Relaxed structures: Sr2LiPd4Sb3

In Sr2LiPd4Sb3, a fraction x of the Li atoms was replaced by Hg. Every composition used one cell of 20 atoms with 2 of these sites, and the atoms and the lattice relaxed.

Sr4LiHgPd8Sb6 (I-42m), relaxed in PBEsol (VASP):
{"group": "I-42m", "cell": {"a": 6.479, "c": 21.131}, "sites": [["Hg", "2a", 0, 0, 0], ["Li", "2b", 0, 0, 0.5], ["Pd", "4d", 0, 0.5, 0.25], ["Pd", "4e", 0, 0, 0.2476], ["Pd", "8i", 0.2419, 0.2419, 0.4366], ["Sb", "4c", 0, 0.5, 0], ["Sb", "8i", 0.2467, 0.2467, 0.3145], ["Sr", "8i", 0.249, 0.249, 0.1263]]}

Sr2HgPd4Sb3 (P-4m2), relaxed in r2SCAN (VASP):
{"group": "P-4m2", "cell": {"a": 4.691, "c": 10.601}, "sites": [["Hg", "1a", 0, 0, 0], ["Pd", "1c", 0.5, 0.5, 0.5], ["Pd", "1d", 0, 0, 0.5], ["Pd", "2g", 0, 0.5, 0.1291], ["Sb", "1b", 0.5, 0.5, 0], ["Sb", "2g", 0, 0.5, 0.3752], ["Sr", "2g", 0, 0.5, 0.744]]}

Sr2HgPd4Sb3 (P-4m2), relaxed in PBEsol (VASP):
{"group": "P-4m2", "cell": {"a": 4.629, "c": 10.573}, "sites": [["Hg", "1a", 0, 0, 0], ["Pd", "1c", 0.5, 0.5, 0.5], ["Pd", "1d", 0, 0, 0.5], ["Pd", "2g", 0, 0.5, 0.1305], ["Sb", "1b", 0.5, 0.5, 0], ["Sb", "2g", 0, 0.5, 0.3748], ["Sr", "2g", 0, 0.5, 0.7448]]}
